ScCu4Cd (F-43m)

This crystal was built from ZrCu4Zn (F-43m) by replacing Zn by Cd, then replacing Zr by Sc.

Structure relaxed by r2SCAN in our DFT code. Relaxed separately: the hybrid HSE06 (our DFT code), PBEsol (our DFT code) and the machine-learned potential MACE-MPA-0.

Computing times, on virtual CPUs of a shared AMD EPYC server
Method | k-points | One run
r2SCAN (our DFT code) | 9×9×9 | 33 s on 1 CPU
PBEsol (our DFT code) | 9×9×9 | 22 s on 1 CPU
r2SCAN (our DFT code, second run) | 9×9×9 | 22 s on 1 CPU
r2SCAN-L (VASP) | 9×9×9 | not given
HSE06 (our DFT code) | 7×7×7 | 46 s on 4 CPUs
MACE-MPA-0 | n/a | under 1 s on 1 CPU
One run is the wall time to compute the 6-atom cell from scratch, at fixed geometry with those k-points, plus any analysis of its bands, orbitals and charges, which differs between methods.

HSE06 tends to make a metal's bands too wide and its moments too large, so a GGA is often nearer to measurement. The density of states is a broadened average over interpolated bands, and can be 20% or more from the value at the Fermi level itself.

Property | r2SCAN | HSE06 | PBEsol | MACE-MPA-0
Formation energy (eV/atom) | −0.244 | −0.240 | −0.248 | −0.219
Volume per atom (Å³) | 14.24 | 14.73 | 13.98 | 14.82
Bulk modulus (GPa) | 125 | 107 | 130 | 109
Density of states at E_F (states/eV per atom) | 0.48 | 0.39 | 0.51 | n/a
Shear modulus (GPa) | 60 | 59 | 63 | 49
Debye temperature from elasticity (K) | 376 | 372 | 382 | 343
Highest phonon at Γ (cm⁻¹) | n/a | 288 | 315 | 267

It has no band gap in r2SCAN. It has none in HSE06 either.

At 0 K, PBEsol finds no imaginary vibration at the zone centre.

Cubic, F-43m (No. 216), with a = 6.992 Å
Cu 16e (0.125, 0.125, 0.625)
Cd 4c (1/4, 1/4, 1/4)
Sc 4a (0, 0, 0)